Relaxed structures: YTaN2O

One point defect at a time was put into YTaN2O: N vacancy (site 1 of 2); O vacancy; Y vacancy. The perfect cell has 40 atoms. Its lattice was held, and the atoms relaxed.

YTaN2O (Pmc21), relaxed in r2SCAN:
{"group": "Pmc2_1", "cell": {"a": 3.664, "b": 6.147, "c": 5.783}, "sites": [["N", "2a", 0, 0.2087, 0.4006], ["N", "2b", 0.5, 0.4055, 0.1093], ["O", "2b", 0.5, 0.1022, 0.7268], ["Ta", "2b", 0.5, 0.3189, 0.4606], ["Y", "2a", 0, 0.158, 0.0036]]}

YTaN2O (Pmc21), relaxed in r2SCAN+rVV10:
{"group": "Pmc2_1", "cell": {"a": 3.669, "b": 6.117, "c": 5.753}, "sites": [["N", "2a", 0, 0.2089, 0.4016], ["N", "2b", 0.5, 0.4052, 0.109], ["O", "2b", 0.5, 0.0994, 0.7274], ["Ta", "2b", 0.5, 0.3177, 0.4606], ["Y", "2a", 0, 0.1591, 0.0024]]}

A neutral N vacancy (site 1 of 2) in YTaN2O (Pmc21), 40-atom cell, relaxed in r2SCAN:
39
Lattice="0 6.147 5.7825 0 -6.147 5.7825 7.3286 0 5.7825" pbc="T T T"
Y 0 -0.896 2.812
O 1.792 -0.518 4.513
N 1.76 2.439 5.121
N 1.927 -3.693 5.165
Y 0 0.872 5.746
Y 3.584 0.956 5.703
Y 0 -5.17 5.766
Ta 1.863 -1.984 6.017
Ta 1.827 4.158 5.984
N 0 -1.403 6.315
N 0 4.812 6.254
N 3.681 -1.229 6.399
O 1.722 0.614 7.379
O 1.471 -5.519 7.525
O 5.858 0.628 7.525
N 1.809 -2.486 8.043
N 5.518 -2.457 8.037
N 1.811 3.69 8.037
N 5.519 3.661 8.043
Y 0 -0.907 8.618
Y 3.663 -1.031 8.696
Y 3.665 5.116 8.696
Ta 1.831 -4.17 8.914
Ta 5.502 -4.163 8.888
Ta 1.827 1.984 8.888
Ta 5.498 1.977 8.914
N 3.637 -4.872 9.137
N 3.692 1.275 9.137
N 0 1.355 9.29
O 1.882 -0.602 10.26
O 5.537 -0.518 10.296
O 5.447 5.545 10.26
N 5.401 -3.693 10.947
N 5.568 2.439 10.904
Y 3.745 0.956 11.485
Ta 5.465 -1.984 11.8
Ta 5.502 4.158 11.767
N 3.648 -1.229 12.181
O 5.606 0.614 13.162

A neutral N vacancy (site 1 of 2) in YTaN2O (Pmc21), 40-atom cell, relaxed in PBEsol:
39
Lattice="0 6.1187 5.7433 0 -6.1187 5.7433 7.2989 0 5.7433" pbc="T T T"
O 1.451 0.621 1.727
Y 0 -0.893 2.794
O 1.784 -0.503 4.478
N 1.922 -3.692 5.13
N 1.743 2.41 5.091
Y 0 -5.152 5.723
Y 0 0.862 5.709
Y 3.565 0.954 5.663
Ta 1.822 4.137 5.945
Ta 1.859 -1.974 5.974
N 0 4.796 6.213
N 0 -1.395 6.268
N 3.666 -1.213 6.359
O 1.716 0.599 7.328
O 5.847 0.621 7.471
N 1.798 -2.461 7.99
N 5.494 -2.429 7.985
N 1.805 3.69 7.985
N 5.501 3.657 7.99
Y 3.643 -1.028 8.641
Y 0 -0.9 8.556
Y 3.656 5.09 8.641
Ta 5.477 -4.142 8.83
Ta 1.822 1.976 8.83
Ta 1.822 -4.155 8.852
Ta 5.477 1.964 8.852
N 3.619 -4.857 9.075
N 3.679 1.262 9.075
N 0 1.345 9.222
O 1.875 -0.588 10.188
O 5.515 -0.503 10.221
O 5.424 5.53 10.188
N 5.556 2.41 10.834
N 5.377 -3.692 10.874
Y 3.734 0.954 11.407
Ta 5.439 -1.974 11.717
Ta 5.477 4.137 11.688
N 3.633 -1.213 12.103
O 5.583 0.599 13.072

A neutral N vacancy (site 1 of 2) in YTaN2O (Pmc21), 40-atom cell, relaxed in r2SCAN+rVV10:
39
Lattice="0 6.1171 5.7528 0 -6.1171 5.7528 7.3376 0 5.7528" pbc="T T T"
Y 0 -0.901 2.806
O 1.792 -0.503 4.483
N 1.929 -3.677 5.138
N 1.763 2.423 5.101
Y 0 -5.14 5.736
Y 0 0.876 5.726
Y 3.592 0.96 5.685
Ta 1.865 -1.967 5.985
Ta 1.829 4.144 5.954
N 0 4.785 6.215
N 0 -1.397 6.277
N 3.685 -1.224 6.361
O 1.731 0.59 7.34
O 1.481 -5.506 7.475
O 5.857 0.611 7.475
N 1.808 -2.473 8.005
N 5.524 -2.442 7.997
N 5.529 3.645 8.005
N 1.814 3.676 7.997
Y 0 -0.912 8.582
Y 3.666 -1.028 8.658
Y 3.671 5.089 8.658
Ta 5.507 -4.149 8.842
Ta 1.831 1.968 8.842
Ta 1.827 -4.159 8.868
Ta 5.511 1.958 8.868
N 3.639 -4.846 9.084
N 3.699 1.271 9.084
N 0 1.351 9.232
O 1.882 -0.578 10.206
O 5.546 -0.503 10.235
O 5.455 5.539 10.206
N 5.408 -3.677 10.891
N 5.575 2.423 10.854
Y 3.745 0.96 11.438
Ta 5.473 -1.967 11.738
Ta 5.509 4.144 11.707
N 3.653 -1.224 12.114
O 5.607 0.59 13.093

A neutral O vacancy in YTaN2O (Pmc21), 40-atom cell, relaxed in r2SCAN:
39
Lattice="0 6.147 5.7825 0 -6.147 5.7825 7.3286 0 5.7825" pbc="T T T"
N 0.077 1.184 2.944
Y 0.043 -1.213 3.037
O 1.832 -0.435 4.518
N 1.832 2.51 5.029
N 1.832 -4.099 5.736
Y 0.165 0.864 5.695
Y 3.5 0.864 5.695
Ta 1.832 -2.122 5.939
Ta 1.832 4.245 6.045
N 3.698 -1.501 6.143
N 0.069 5.047 6.502
O 1.832 0.459 7.327
O 5.1 0.662 7.334
N 5.494 -2.5 8.009
N 1.832 3.544 7.968
N 5.499 3.647 8.009
N 1.832 -2.375 8.053
Y 0.104 -0.802 8.566
Y 3.56 -0.802 8.566
N 3.587 -4.963 8.727
Y 3.621 4.934 8.82
Ta 5.478 -4.183 8.875
Ta 1.832 -4.053 8.891
Ta 5.515 1.964 8.875
N 3.673 1.443 9.435
Ta 1.832 2.127 9.374
O 1.832 -0.751 10.169
O 5.445 -0.528 10.289
O 5.547 5.619 10.289
N 5.18 -3.601 10.861
N 5.813 2.546 10.861
Y 7.043 -5.067 11.698
Y 3.95 1.08 11.698
Ta 5.385 -1.934 11.78
Ta 5.608 4.213 11.78
N 7.295 -1.501 11.926
N 3.595 -1.1 12.284
O 5.893 0.662 13.116
N 7.32 1.443 15.217

A neutral O vacancy in YTaN2O (Pmc21), 40-atom cell, relaxed in PBEsol:
39
Lattice="0 6.1187 5.7433 0 -6.1187 5.7433 7.2989 0 5.7433" pbc="T T T"
N 0.072 1.162 2.929
Y 0.049 -1.219 3.018
O 1.825 -0.443 4.493
N 1.825 2.493 4.975
Y 0.162 0.867 5.646
Y 3.487 0.867 5.646
N 1.825 -4.085 5.682
Ta 1.825 -2.117 5.904
Ta 1.825 4.23 5.996
N 3.673 -1.472 6.124
N 0.066 5.032 6.461
O 1.825 0.526 7.322
O 5.077 0.661 7.274
N 1.825 3.499 7.894
N 5.466 -2.471 7.964
N 1.825 -2.345 7.994
N 5.483 3.647 7.964
Y 0.092 -0.804 8.504
Y 3.557 -0.804 8.504
N 3.577 -4.957 8.673
Ta 5.451 -4.168 8.821
Ta 1.825 -4.045 8.805
Ta 5.498 1.951 8.821
Y 3.6 4.9 8.761
Ta 1.825 2.063 9.267
N 3.67 1.408 9.378
O 1.825 -0.735 10.086
O 5.447 -0.518 10.216
O 5.501 5.601 10.216
N 5.162 -3.59 10.795
N 5.786 2.529 10.795
Y 7.011 -5.039 11.623
Y 3.938 1.08 11.623
Ta 5.366 -1.915 11.709
Ta 5.583 4.203 11.709
N 7.275 -1.472 11.867
N 3.583 -1.087 12.204
O 5.871 0.661 13.017
N 7.279 1.408 15.122

A neutral O vacancy in YTaN2O (Pmc21), 40-atom cell, relaxed in r2SCAN+rVV10:
39
Lattice="0 6.1171 5.7528 0 -6.1171 5.7528 7.3376 0 5.7528" pbc="T T T"
N 0.076 1.172 2.911
Y 0.047 -1.22 3.031
O 1.834 -0.427 4.491
N 1.834 2.499 4.989
N 1.834 -4.093 5.72
Y 0.169 0.869 5.67
Y 3.5 0.869 5.67
Ta 1.834 -2.116 5.906
Ta 1.834 4.229 6.009
N 3.699 -1.497 6.102
N 0.069 5.025 6.463
O 1.834 0.482 7.309
O 5.104 0.643 7.295
N 1.834 3.51 7.915
N 5.495 -2.487 7.97
N 1.834 -2.355 8.012
N 5.511 3.63 7.97
Y 0.097 -0.805 8.531
Y 3.572 -0.805 8.531
N 3.592 -4.946 8.663
Ta 5.48 -4.171 8.836
Ta 1.834 -4.043 8.823
Ta 5.527 1.946 8.836
Y 3.622 4.897 8.784
Ta 1.834 2.088 9.316
N 3.686 1.439 9.392
O 1.834 -0.722 10.111
O 5.463 -0.512 10.228
O 5.544 5.605 10.228
N 5.174 -3.581 10.809
N 5.833 2.536 10.809
Y 7.048 -5.029 11.657
Ta 5.39 -1.914 11.722
Y 3.959 1.089 11.657
Ta 5.616 4.203 11.722
N 7.307 -1.497 11.855
N 3.6 -1.092 12.216
O 5.903 0.643 13.047
N 7.32 1.439 15.145

A neutral Y vacancy in YTaN2O (Pmc21), 40-atom cell, spin-polarized, relaxed in r2SCAN:
39
Lattice="0 6.147 5.7825 0 -6.147 5.7825 7.3286 0 5.7825" pbc="T T T"
Y 0 -0.746 2.687
N 0 1.434 3.471
O 1.613 -0.596 4.519
N 1.772 -3.576 5.036
N 1.958 2.38 5.17
Y 0 0.909 5.758
Y 3.912 0.95 5.842
Ta 1.757 -1.941 6.002
Ta 1.922 4.108 5.957
N 0 4.72 6.175
N 3.615 -1.35 6.26
N 0 -1.179 6.609
O 2.363 0.661 7.502
O 1.998 -5.653 7.604
O 5.331 0.494 7.604
N 1.902 -2.512 8.037
N 5.563 -2.422 7.969
N 5.427 3.635 8.037
N 1.766 3.725 7.969
Y 3.684 -0.95 8.626
N 0 1.238 8.619
Y 3.645 5.197 8.626
Ta 1.838 -4.17 8.922
Ta 5.578 -4.104 8.892
Y 0 -1.048 8.9
Ta 1.751 2.043 8.892
Ta 5.491 1.977 8.922
N 3.721 -4.791 9.353
N 3.607 1.356 9.353
O 1.879 -0.698 10.233
O 5.449 5.449 10.233
O 5.715 -0.596 10.302
N 5.557 -3.576 10.818
N 5.371 2.38 10.952
Y 3.417 0.95 11.624
Ta 5.407 4.108 11.739
Ta 5.571 -1.941 11.785
N 3.714 -1.35 12.043
O 4.965 0.661 13.285

A neutral Y vacancy in YTaN2O (Pmc21), 40-atom cell, spin-polarized, relaxed in PBEsol (doubtful):
39
Lattice="0 6.1187 5.7433 0 -6.1187 5.7433 7.2989 0 5.7433" pbc="T T T"
Y 0 -0.743 2.568
N 0 1.402 3.448
O 1.616 -0.592 4.483
N 1.738 -3.559 5.036
N 2.024 2.285 5.117
Y 0 0.934 5.665
Y 3.971 0.891 5.753
Ta 1.898 4.041 5.892
N 0 4.483 5.937
Ta 1.741 -1.905 5.993
N 3.587 -1.358 6.275
N 0 -1.092 6.609
O 1.914 -5.641 7.508
O 5.385 0.478 7.508
O 2.518 0.716 7.563
N 5.53 -2.379 7.927
N 1.769 3.739 7.927
N 1.841 -2.45 8.032
N 5.458 3.668 8.032
N 0 1.224 8.505
Y 3.715 -0.965 8.59
Y 3.584 5.153 8.59
Ta 1.82 -4.152 8.831
Ta 5.479 1.967 8.831
Ta 5.578 -4.032 8.864
Y 0 -1.028 8.942
Ta 1.721 2.086 8.864
N 3.712 -4.737 9.218
N 3.587 1.382 9.218
O 2.001 -0.65 10.186
O 5.683 -0.592 10.226
O 5.298 5.469 10.186
N 5.561 -3.559 10.779
N 5.275 2.285 10.86
Y 3.328 0.891 11.496
Ta 5.401 4.041 11.635
Ta 5.558 -1.905 11.737
N 3.711 -1.358 12.019
O 4.781 0.716 13.307

A neutral Y vacancy in YTaN2O (Pmc21), 40-atom cell, spin-polarized, relaxed in r2SCAN+rVV10:
39
Lattice="0 6.1171 5.7528 0 -6.1171 5.7528 7.3376 0 5.7528" pbc="T T T"
Y 0 -0.745 2.677
N 0 1.433 3.456
O 1.624 -0.584 4.489
N 1.76 -3.569 5.017
N 1.96 2.367 5.148
Y 0 0.922 5.751
Y 3.915 0.95 5.812
Ta 1.922 4.097 5.927
Ta 1.757 -1.928 5.973
N 0 4.709 6.131
N 3.619 -1.351 6.22
N 0 -1.173 6.573
O 2.363 0.64 7.459
O 1.996 -5.637 7.558
O 5.341 0.48 7.558
N 5.576 -2.413 7.931
N 1.761 3.704 7.931
N 1.905 -2.494 8.001
N 5.433 3.624 8.001
N 0 1.224 8.543
Y 3.692 -0.952 8.592
Y 3.645 5.165 8.592
Ta 5.589 -4.096 8.848
Ta 1.749 2.021 8.848
Ta 1.839 -4.155 8.876
Y 0 -1.051 8.861
Ta 5.499 1.963 8.876
N 3.726 -4.762 9.298
N 3.612 1.355 9.298
O 1.881 -0.666 10.181
O 5.714 -0.584 10.242
O 5.456 5.451 10.181
N 5.577 -3.569 10.769
N 5.377 2.367 10.901
Y 3.423 0.95 11.565
Ta 5.58 -1.928 11.725
Ta 5.415 4.097 11.68
N 3.718 -1.351 11.973
O 4.975 0.64 13.212
